HfAuIn (P-6m2)

The starting structure is a calculated one from the Alexandria database (agm001269573).

Method
Our DFT code relaxed the cell in r2SCAN, with our DFT code's soft PAW datasets, plane waves to 500 eV, Gaussian smearing of 0.1 eV. That geometry also served for the hybrid HSE06 (our DFT code). A copy was also relaxed with PBEsol (our DFT code) and the machine-learned potential MACE-MPA-0.

Computing times, on virtual CPUs of a shared AMD EPYC server
Method | k-points | One run
r2SCAN (our DFT code) | 9×9×12 | 35 s on 1 CPU
r2SCAN (VASP) | 9×9×12 | not given
PBEsol (our DFT code) | 9×9×12 | 23 s on 1 CPU
r2SCAN+rVV10 (our DFT code) | 9×9×12 | 24 s on 1 CPU
HSE06 (our DFT code) | 9×9×11 | 33 s on 6 CPUs
MACE-MPA-0 | n/a | under 1 s on 1 CPU
One run is the wall time to compute the 3-atom cell from scratch, at fixed geometry with those k-points, plus any analysis of its bands, orbitals and charges, which differs between methods.

HSE06 tends to make a metal's bands too wide and its moments too large, so a GGA is often nearer to measurement. The density of states is a broadened average over interpolated bands, and can be 20% or more from the value at the Fermi level itself.

Structure
data_HfAuIn
_symmetry_space_group_name_H-M 'P-6m2'
_symmetry_Int_Tables_number 187
_cell_length_a 4.684
_cell_length_b 4.684
_cell_length_c 3.15
_cell_angle_alpha 90
_cell_angle_beta 90
_cell_angle_gamma 120
loop_
_atom_site_label
_atom_site_fract_x
_atom_site_fract_y
_atom_site_fract_z
In1 0.6667 0.3333 0.5
Hf1 0 0 0
Au1 0.3333 0.6667 0.5

Stability
At 0 K, PBEsol finds no imaginary vibration at the zone centre.

Properties
Property | Method and value
Formation energy (eV/atom) | r2SCAN gives −0.353, PBEsol gives −0.344, MACE-MPA-0 gives −0.285
Volume per atom (Å³) | r2SCAN gives 19.95, PBEsol gives 19.50, MACE-MPA-0 gives 20.23
Bulk modulus (GPa) | PBEsol gives 132, MACE-MPA-0 gives 124
Density of states at E_F (states/eV per atom) | r2SCAN gives 0.49, HSE06 gives 0.41, PBEsol gives 0.55
Shear modulus (GPa) | PBEsol gives 56, MACE-MPA-0 gives 45
Debye temperature from elasticity (K) | PBEsol gives 248, MACE-MPA-0 gives 226
Highest phonon at Γ (cm⁻¹) | PBEsol gives 191, MACE-MPA-0 gives 183

It has no band gap in r2SCAN. It has none in HSE06 either.